Relaxed structures: MnFePt2

In MnFePt2, every Mn atom was replaced by Cr or Co. Each began in the structure of MnFePt2, and the atoms and the lattice relaxed within its symmetry.

CoFePt2 (P4/mmm), spin-polarized, not the ground state, relaxed in PBEsol (VASP):
{"group": "P4/mmm", "cell": {"a": 3.782, "c": 3.643}, "sites": [["Co", "1c", 0.5, 0.5, 0], ["Fe", "1a", 0, 0, 0], ["Pt", "2e", 0, 0.5, 0.5]]}
